Relaxed structures: LaS

Biaxial strain was applied to LaS in the (001) plane. Positive strain is tensile. The atoms and the rest of the lattice relaxed, so that the only stress is the imposed one.

LaS (Fm-3m), -0.8% biaxial strain in the (001) plane, relaxed in PBEsol (our DFT code):
{"group": "I4/mmm", "cell": {"a": 4.072, "c": 5.815}, "sites": [["La", "2a", 0, 0, 0], ["S", "2b", 0, 0, 0.5]]}

LaS (Fm-3m), -0.8% biaxial strain in the (001) plane, relaxed in PBE (VASP):
{"group": "I4/mmm", "cell": {"a": 4.123, "c": 5.888}, "sites": [["La", "2a", 0, 0, 0], ["S", "2b", 0, 0, 0.5]]}

LaS (Fm-3m), -0.8% biaxial strain in the (001) plane, relaxed in r2SCAN (our DFT code):
{"group": "I4/mmm", "cell": {"a": 4.131, "c": 5.899}, "sites": [["La", "2a", 0, 0, 0], ["S", "2b", 0, 0, 0.5]]}

LaS (Fm-3m), -1.6% biaxial strain in the (001) plane, relaxed in PBEsol (our DFT code):
{"group": "I4/mmm", "cell": {"a": 4.04, "c": 5.825}, "sites": [["La", "2a", 0, 0, 0], ["S", "2b", 0, 0, 0.5]]}

LaS (Fm-3m), -1.6% biaxial strain in the (001) plane, relaxed in PBE (VASP):
{"group": "I4/mmm", "cell": {"a": 4.09, "c": 5.9}, "sites": [["La", "2a", 0, 0, 0], ["S", "2b", 0, 0, 0.5]]}

LaS (Fm-3m), -1.6% biaxial strain in the (001) plane, relaxed in r2SCAN (our DFT code):
{"group": "I4/mmm", "cell": {"a": 4.097, "c": 5.911}, "sites": [["La", "2a", 0, 0, 0], ["S", "2b", 0, 0, 0.5]]}

LaS (Fm-3m), -2.4% biaxial strain in the (001) plane, relaxed in PBEsol (our DFT code):
{"group": "I4/mmm", "cell": {"a": 4.007, "c": 5.835}, "sites": [["La", "2a", 0, 0, 0], ["S", "2b", 0, 0, 0.5]]}

LaS (Fm-3m), -2.4% biaxial strain in the (001) plane, relaxed in PBE (VASP):
{"group": "I4/mmm", "cell": {"a": 4.056, "c": 5.912}, "sites": [["La", "2a", 0, 0, 0], ["S", "2b", 0, 0, 0.5]]}

LaS (Fm-3m), -2.4% biaxial strain in the (001) plane, relaxed in r2SCAN (our DFT code):
{"group": "I4/mmm", "cell": {"a": 4.064, "c": 5.923}, "sites": [["La", "2a", 0, 0, 0], ["S", "2b", 0, 0, 0.5]]}

LaS (Fm-3m), -2.4% biaxial strain in the (001) plane, other dimensions held, relaxed in PBEsol (our DFT code):
{"group": "I4/mmm", "cell": {"a": 4.007, "c": 5.806}, "sites": [["La", "2a", 0, 0, 0], ["S", "2b", 0, 0, 0.5]]}

LaS (Fm-3m), -2.4% biaxial strain in the (001) plane, other dimensions held, relaxed in PBE (VASP):
{"group": "I4/mmm", "cell": {"a": 4.056, "c": 5.878}, "sites": [["La", "2a", 0, 0, 0], ["S", "2b", 0, 0, 0.5]]}

LaS (Fm-3m), -2.4% biaxial strain in the (001) plane, other dimensions held, relaxed in r2SCAN (our DFT code):
{"group": "I4/mmm", "cell": {"a": 4.064, "c": 5.889}, "sites": [["La", "2a", 0, 0, 0], ["S", "2b", 0, 0, 0.5]]}
